Relaxed structures: Ga4N3As

Films of Ga4N3As with (010) faces were cut to different thicknesses. Each has the bulk's composition, and bare surfaces. Indices refer to the conventional cell of the ordered crystal (Cm). The in-plane lattice was held at the bulk's, and all atoms relaxed.

Ga4N3As (Cm), relaxed in r2SCAN:
{"group": "Cm", "cell": {"a": 12.574, "b": 3.377, "c": 5.883, "beta": 117.4}, "sites": [["As", "2a", 0.0658, 0, 0.3951], ["Ga", "2a", 0.0008, 0, 0.7001], ["Ga", "2a", 0.2475, 0.5, 0.0846], ["Ga", "2a", 0.2723, 0, 0.5967], ["Ga", "2a", 0.4771, 0, 0.1113], ["N", "2a", 0.0608, 0.5, 0.8999], ["N", "2a", 0.3019, 0, 0.9687], ["N", "2a", 0.3238, 0.5, 0.4936]]}

The (010) surface of Ga4N3As (Cm), 5.0 Å film, relaxed in r2SCAN:
24
Lattice="11.1665 -0.0057 0 -0.0477 5.8837 0 0 0 16.3554" pbc="T T F"
As 6.229 1.337 5.893
N 0.795 0.806 6.568
N 9.042 5.001 6.637
Ga 10.882 5.13 6.574
Ga 8.357 0.827 6.74
N 3.606 4.911 6.652
Ga 5.444 5.102 6.731
Ga 2.651 0.614 6.811
Ga 11.134 1.607 8.178
N 3.505 1.886 8.178
N 9.108 1.949 8.178
Ga 5.523 2.12 8.178
As 0.737 3.749 8.178
Ga 3.068 3.818 8.178
Ga 8.415 3.923 8.178
N 6.295 4.022 8.178
Ga 2.651 0.614 9.544
Ga 8.357 0.827 9.615
Ga 5.444 5.102 9.625
N 3.606 4.911 9.703
N 9.042 5.001 9.719
N 0.795 0.806 9.787
Ga 10.882 5.13 9.782
As 6.229 1.337 10.463

The (010) surface of Ga4N3As (Cm), 5.0 Å film, relaxed in PBEsol:
24
Lattice="11.1879 -0.0004 0 -0.045 5.892 0 0 0 16.3554" pbc="T T F"
As 6.235 1.35 5.891
N 0.798 0.811 6.562
N 3.62 4.915 6.644
N 9.057 5.012 6.629
Ga 10.901 5.148 6.584
Ga 8.363 0.831 6.749
Ga 5.462 5.121 6.742
Ga 2.654 0.606 6.822
Ga 11.155 1.608 8.178
N 3.514 1.89 8.178
N 9.132 1.963 8.178
Ga 5.538 2.116 8.178
As 0.748 3.753 8.178
Ga 3.087 3.825 8.178
Ga 8.436 3.936 8.178
N 6.316 4.024 8.178
Ga 2.654 0.606 9.534
Ga 8.363 0.831 9.606
Ga 5.462 5.121 9.613
N 3.62 4.915 9.712
N 9.057 5.012 9.726
N 0.798 0.811 9.794
Ga 10.901 5.148 9.772
As 6.235 1.35 10.465

The (010) surface of Ga4N3As (Cm), 6.7 Å film, relaxed in r2SCAN:
32
Lattice="11.1665 -0.0057 0 -0.0477 5.8837 0 0 0 18.033" pbc="T T F"
As 6.259 1.183 5.651
N 0.784 0.849 6.677
N 9.04 5.018 6.734
Ga 10.87 5.181 6.7
Ga 8.302 0.827 6.787
N 3.62 5.012 6.83
Ga 5.468 5.109 6.803
Ga 2.623 0.677 6.967
Ga 5.448 2.108 7.797
N 9.126 1.935 8.118
N 3.486 1.956 8.144
N 6.28 3.887 8.084
Ga 8.402 3.858 8.115
Ga 11.114 1.695 8.182
Ga 3.015 3.86 8.199
As 0.696 3.867 8.32
As 6.303 0.922 9.713
Ga 8.623 0.915 9.834
N 0.72 0.948 9.949
Ga 2.843 0.919 9.918
Ga 5.507 4.639 9.851
N 3.519 4.879 9.915
N 9.045 4.895 9.889
Ga 11.008 5.047 10.236
Ga 8.182 3.616 11.066
N 9.227 2.067 11.204
Ga 11.075 2.164 11.23
Ga 2.695 3.772 11.246
N 3.481 2.079 11.299
Ga 5.311 2.242 11.333
N 6.343 3.788 11.356
As 0.652 4.128 12.382

The (010) surface of Ga4N3As (Cm), 6.7 Å film, relaxed in PBEsol:
32
Lattice="11.1879 -0.0004 0 -0.045 5.892 0 0 0 18.033" pbc="T T F"
As 6.269 1.189 5.642
N 0.786 0.851 6.673
N 9.054 5.028 6.74
Ga 10.887 5.196 6.721
Ga 8.302 0.829 6.807
N 3.634 5.019 6.828
Ga 5.487 5.136 6.829
Ga 2.624 0.67 6.978
Ga 5.458 2.116 7.784
N 9.149 1.945 8.121
N 3.494 1.961 8.14
N 6.299 3.891 8.09
Ga 8.424 3.867 8.127
Ga 11.137 1.697 8.184
Ga 3.029 3.867 8.201
As 0.703 3.87 8.339
As 6.32 0.923 9.694
Ga 8.646 0.921 9.832
Ga 5.52 4.643 9.849
N 0.728 0.945 9.943
Ga 2.853 0.921 9.906
N 3.533 4.891 9.912
N 9.065 4.906 9.893
Ga 11.029 5.062 10.249
Ga 8.195 3.616 11.055
N 9.251 2.073 11.205
Ga 11.104 2.19 11.204
Ga 2.685 3.775 11.226
N 3.482 2.082 11.293
Ga 5.316 2.25 11.312
N 6.357 3.796 11.36
As 0.653 4.136 12.391

The (010) surface of Ga4N3As (Cm), 8.4 Å film, relaxed in r2SCAN:
40
Lattice="11.1665 -0.0057 0 -0.0477 5.8837 0 0 0 19.7107" pbc="T T F"
As 6.259 1.256 5.727
Ga 10.82 5.208 6.541
N 0.766 0.853 6.622
N 3.636 5.009 6.815
N 8.997 5.052 6.755
Ga 5.472 5.153 6.841
Ga 2.597 0.647 6.943
Ga 8.287 0.865 6.869
Ga 5.448 2.137 7.876
As 0.715 3.803 8.005
N 6.286 3.933 8.147
Ga 11.125 1.658 8.194
N 3.467 1.929 8.19
N 9.125 1.962 8.223
Ga 3.024 3.866 8.216
Ga 8.389 3.904 8.195
N 0.692 0.854 9.855
Ga 2.896 0.904 9.855
Ga 8.586 0.955 9.855
As 6.25 1.057 9.855
Ga 5.553 4.676 9.855
N 3.569 4.805 9.855
N 8.989 4.879 9.855
Ga 10.973 4.952 9.855
Ga 11.125 1.658 11.516
N 3.467 1.929 11.521
N 9.125 1.962 11.487
Ga 3.024 3.866 11.494
Ga 8.389 3.904 11.516
N 6.286 3.933 11.564
As 0.715 3.803 11.706
Ga 5.448 2.137 11.834
Ga 2.597 0.647 12.768
Ga 8.287 0.865 12.842
N 3.636 5.009 12.896
Ga 5.472 5.153 12.87
N 8.997 5.052 12.956
N 0.766 0.853 13.088
Ga 10.82 5.208 13.17
As 6.259 1.256 13.984

The (010) surface of Ga4N3As (Cm), 8.4 Å film, relaxed in PBEsol:
40
Lattice="11.1879 -0.0004 0 -0.045 5.892 0 0 0 19.7107" pbc="T T F"
As 6.266 1.261 5.723
N 0.767 0.862 6.621
Ga 10.835 5.231 6.555
N 3.65 5.016 6.816
N 9.007 5.064 6.755
Ga 8.285 0.868 6.89
Ga 5.49 5.177 6.867
Ga 2.596 0.64 6.96
Ga 5.459 2.14 7.872
As 0.722 3.807 8.003
Ga 11.147 1.662 8.2
N 3.475 1.933 8.192
N 9.148 1.974 8.227
Ga 3.036 3.871 8.22
N 6.307 3.935 8.151
Ga 8.411 3.913 8.2
N 0.703 0.854 9.855
Ga 2.908 0.902 9.855
Ga 8.606 0.96 9.855
As 6.261 1.058 9.855
Ga 5.57 4.676 9.855
N 3.582 4.812 9.855
N 9.013 4.892 9.855
Ga 10.999 4.966 9.855
Ga 11.147 1.662 11.511
N 3.475 1.933 11.519
N 9.148 1.974 11.484
Ga 3.036 3.871 11.491
Ga 8.411 3.913 11.511
N 6.307 3.935 11.559
As 0.722 3.807 11.708
Ga 5.459 2.14 11.839
Ga 2.596 0.64 12.75
Ga 8.285 0.868 12.821
Ga 5.49 5.177 12.844
N 3.65 5.016 12.894
N 9.007 5.064 12.956
N 0.767 0.862 13.09
Ga 10.835 5.231 13.155
As 6.266 1.261 13.988
